Relaxed structures: Li3N

A uniaxial stress strained Li3N along [0001]. Positive strain is tensile. The atoms and the rest of the lattice relaxed, so that the only stress is the imposed one.

Li3N (P6/mmm), relaxed in BLYP (Quantum ESPRESSO):
{"group": "P6/mmm", "cell": {"a": 3.648, "c": 3.88}, "sites": [["Li", "1b", 0, 0, 0.5], ["Li", "2c", "1/3", "2/3", 0], ["N", "1a", 0, 0, 0]]}

Li3N (P6/mmm), relaxed in r2SCAN (GPAW):
{"group": "P6/mmm", "cell": {"a": 3.636, "c": 3.882}, "sites": [["Li", "1b", 0, 0, 0.5], ["Li", "2c", "1/3", "2/3", 0], ["N", "1a", 0, 0, 0]]}

Li3N (P6/mmm), -1% uniaxial strain along [0001], relaxed in PBEsol (VASP):
{"group": "P6/mmm", "cell": {"a": 3.611, "c": 3.811}, "sites": [["Li", "1b", 0, 0, 0.5], ["Li", "2c", "1/3", "2/3", 0], ["N", "1a", 0, 0, 0]]}

Li3N (P6/mmm), -1% uniaxial strain along [0001], relaxed in BLYP (Quantum ESPRESSO):
{"group": "P6/mmm", "cell": {"a": 3.649, "c": 3.841}, "sites": [["Li", "1b", 0, 0, 0.5], ["Li", "2c", "1/3", "2/3", 0], ["N", "1a", 0, 0, 0]]}

Li3N (P6/mmm), -1% uniaxial strain along [0001], relaxed in r2SCAN (GPAW):
{"group": "P6/mmm", "cell": {"a": 3.637, "c": 3.843}, "sites": [["Li", "1b", 0, 0, 0.5], ["Li", "2c", "1/3", "2/3", 0], ["N", "1a", 0, 0, 0]]}

Li3N (P6/mmm), -0.5% uniaxial strain along [0001], relaxed in PBEsol (VASP):
{"group": "P6/mmm", "cell": {"a": 3.61, "c": 3.83}, "sites": [["Li", "1b", 0, 0, 0.5], ["Li", "2c", "1/3", "2/3", 0], ["N", "1a", 0, 0, 0]]}

Li3N (P6/mmm), -0.5% uniaxial strain along [0001], relaxed in BLYP (Quantum ESPRESSO):
{"group": "P6/mmm", "cell": {"a": 3.648, "c": 3.86}, "sites": [["Li", "1b", 0, 0, 0.5], ["Li", "2c", "1/3", "2/3", 0], ["N", "1a", 0, 0, 0]]}

Li3N (P6/mmm), -0.5% uniaxial strain along [0001], relaxed in r2SCAN (GPAW):
{"group": "P6/mmm", "cell": {"a": 3.636, "c": 3.863}, "sites": [["Li", "1b", 0, 0, 0.5], ["Li", "2c", "1/3", "2/3", 0], ["N", "1a", 0, 0, 0]]}

Li3N (P6/mmm), +0.5% uniaxial strain along [0001], relaxed in PBEsol (VASP):
{"group": "P6/mmm", "cell": {"a": 3.608, "c": 3.868}, "sites": [["Li", "1b", 0, 0, 0.5], ["Li", "2c", "1/3", "2/3", 0], ["N", "1a", 0, 0, 0]]}

Li3N (P6/mmm), +0.5% uniaxial strain along [0001], relaxed in BLYP (Quantum ESPRESSO):
{"group": "P6/mmm", "cell": {"a": 3.647, "c": 3.899}, "sites": [["Li", "1b", 0, 0, 0.5], ["Li", "2c", "1/3", "2/3", 0], ["N", "1a", 0, 0, 0]]}

Li3N (P6/mmm), +0.5% uniaxial strain along [0001], relaxed in r2SCAN (GPAW):
{"group": "P6/mmm", "cell": {"a": 3.635, "c": 3.902}, "sites": [["Li", "1b", 0, 0, 0.5], ["Li", "2c", "1/3", "2/3", 0], ["N", "1a", 0, 0, 0]]}

Li3N (P6/mmm), +1% uniaxial strain along [0001], relaxed in PBEsol (VASP):
{"group": "P6/mmm", "cell": {"a": 3.608, "c": 3.888}, "sites": [["Li", "1b", 0, 0, 0.5], ["Li", "2c", "1/3", "2/3", 0], ["N", "1a", 0, 0, 0]]}

Li3N (P6/mmm), +1% uniaxial strain along [0001], relaxed in BLYP (Quantum ESPRESSO):
{"group": "P6/mmm", "cell": {"a": 3.646, "c": 3.918}, "sites": [["Li", "1b", 0, 0, 0.5], ["Li", "2c", "1/3", "2/3", 0], ["N", "1a", 0, 0, 0]]}

Li3N (P6/mmm), +1% uniaxial strain along [0001], relaxed in r2SCAN (GPAW):
{"group": "P6/mmm", "cell": {"a": 3.634, "c": 3.921}, "sites": [["Li", "1b", 0, 0, 0.5], ["Li", "2c", "1/3", "2/3", 0], ["N", "1a", 0, 0, 0]]}

Li3N (P6/mmm), +1% uniaxial strain along [0001], other dimensions held, relaxed in PBEsol (VASP):
{"group": "P6/mmm", "cell": {"a": 3.609, "c": 3.888}, "sites": [["Li", "1b", 0, 0, 0.5], ["Li", "2c", "1/3", "2/3", 0], ["N", "1a", 0, 0, 0]]}

Li3N (P6/mmm), +1% uniaxial strain along [0001], other dimensions held, relaxed in BLYP (Quantum ESPRESSO):
{"group": "P6/mmm", "cell": {"a": 3.648, "c": 3.918}, "sites": [["Li", "1b", 0, 0, 0.5], ["Li", "2c", "1/3", "2/3", 0], ["N", "1a", 0, 0, 0]]}

Li3N (P6/mmm), +1% uniaxial strain along [0001], other dimensions held, relaxed in r2SCAN (GPAW):
{"group": "P6/mmm", "cell": {"a": 3.636, "c": 3.921}, "sites": [["Li", "1b", 0, 0, 0.5], ["Li", "2c", "1/3", "2/3", 0], ["N", "1a", 0, 0, 0]]}
